Relaxed structures: Cu3Sn

Films of Cu3Sn were cut with (0001) or (10-10) faces. Each has the bulk's composition, and bare surfaces. The in-plane lattice was held at the bulk's, and all atoms relaxed.

The (10-10) surface of Cu3Sn (P63/mmc), 9.7 Å film, relaxed in PBE (GPAW):
16
Lattice="5.6043 0 0 0 4.3141 0 0 0 21.0893" pbc="T T F"
Sn 0 1.079 6.448
Cu 2.802 1.079 6.822
Cu 1.49 3.236 7.306
Cu 4.114 3.236 7.306
Cu 1.443 1.079 8.929
Cu 4.161 1.079 8.929
Cu 2.802 3.236 9.536
Sn 0 3.236 9.695
Sn 2.802 1.079 11.394
Cu 0 1.079 11.553
Cu 1.359 3.236 12.16
Cu 4.245 3.236 12.16
Cu 1.312 1.079 13.783
Cu 4.292 1.079 13.783
Cu 0 3.236 14.267
Sn 2.802 3.236 14.641
